Relaxed structures: La2Y3LuO9

Biaxial strain was applied to La2Y3LuO9 in the (100) plane. Positive strain is tensile. Indices refer to the conventional cell of the ordered crystal (Cm). The atoms and the rest of the lattice relaxed, so that the only stress is the imposed one.

La2Y3LuO9 (Cm), -1% biaxial strain in the (100) plane, relaxed in PBE (VASP):
{"group": "Cm", "cell": {"a": 14.463, "b": 3.547, "c": 8.714, "beta": 100.05}, "sites": [["La", "2a", 0.3649, 0, 0.5132], ["La", "2a", 0.4613, 0.5, 0.1848], ["Lu", "2a", 0.2965, 0, 0.857], ["O", "2a", 0.0049, 0.5, 0.0018], ["O", "2a", 0.0347, 0.5, 0.6695], ["O", "2a", 0.1337, 0, 0.2913], ["O", "2a", 0.1711, 0, 0.9694], ["O", "2a", 0.2041, 0, 0.6257], ["O", "2a", 0.3068, 0.5, 0.346], ["O", "2a", 0.316, 0.5, 0.0109], ["O", "2a", 0.3716, 0.5, 0.7232], ["O", "2a", 0.4838, 0, 0.3578], ["Y", "2a", 0.03, 0, 0.8205], ["Y", "2a", 0.1313, 0.5, 0.4942], ["Y", "2a", 0.1891, 0.5, 0.1349]]}

La2Y3LuO9 (Cm), -2% biaxial strain in the (100) plane, relaxed in PBE (VASP):
{"group": "Cm", "cell": {"a": 14.613, "b": 3.512, "c": 8.626, "beta": 99.81}, "sites": [["La", "2a", 0.3653, 0, 0.5141], ["La", "2a", 0.4609, 0.5, 0.1833], ["Lu", "2a", 0.2958, 0, 0.8564], ["O", "2a", 0.0069, 0.5, 0.0028], ["O", "2a", 0.0354, 0.5, 0.6684], ["O", "2a", 0.1323, 0, 0.2908], ["O", "2a", 0.1711, 0, 0.9674], ["O", "2a", 0.2052, 0, 0.6247], ["O", "2a", 0.3044, 0.5, 0.3475], ["O", "2a", 0.3157, 0.5, 0.0128], ["O", "2a", 0.3728, 0.5, 0.7256], ["O", "2a", 0.4833, 0, 0.3579], ["Y", "2a", 0.0308, 0, 0.8208], ["Y", "2a", 0.1313, 0.5, 0.4924], ["Y", "2a", 0.1888, 0.5, 0.135]]}

La2Y3LuO9 (Cm), -3% biaxial strain in the (100) plane, relaxed in PBE (VASP):
{"group": "Cm", "cell": {"a": 14.779, "b": 3.476, "c": 8.538, "beta": 99.68}, "sites": [["La", "2a", 0.3654, 0, 0.5147], ["La", "2a", 0.4612, 0.5, 0.1811], ["Lu", "2a", 0.2953, 0, 0.8562], ["O", "2a", 0.0098, 0.5, 0.0036], ["O", "2a", 0.0363, 0.5, 0.6667], ["O", "2a", 0.1305, 0, 0.2897], ["O", "2a", 0.1713, 0, 0.9651], ["O", "2a", 0.2063, 0, 0.6242], ["O", "2a", 0.2999, 0.5, 0.3514], ["O", "2a", 0.3156, 0.5, 0.0157], ["O", "2a", 0.3742, 0.5, 0.7288], ["O", "2a", 0.4824, 0, 0.3576], ["Y", "2a", 0.032, 0, 0.8202], ["Y", "2a", 0.1317, 0.5, 0.4905], ["Y", "2a", 0.1882, 0.5, 0.1347]]}

La2Y3LuO9 (Cm), -3% biaxial strain in the (100) plane, other dimensions held, relaxed in PBE (VASP):
{"group": "Cm", "cell": {"a": 14.308, "b": 3.476, "c": 8.538, "beta": 100.09}, "sites": [["La", "2a", 0.3653, 0, 0.5141], ["La", "2a", 0.4599, 0.5, 0.1839], ["Lu", "2a", 0.2979, 0, 0.8572], ["O", "2a", 0.0049, 0.5, 0.0007], ["O", "2a", 0.0341, 0.5, 0.6669], ["O", "2a", 0.1342, 0, 0.2923], ["O", "2a", 0.1711, 0, 0.968], ["O", "2a", 0.2042, 0, 0.6274], ["O", "2a", 0.3062, 0.5, 0.3448], ["O", "2a", 0.3155, 0.5, 0.0132], ["O", "2a", 0.3713, 0.5, 0.7254], ["O", "2a", 0.4842, 0, 0.3586], ["Y", "2a", 0.0309, 0, 0.8199], ["Y", "2a", 0.1324, 0.5, 0.4928], ["Y", "2a", 0.1878, 0.5, 0.1349]]}
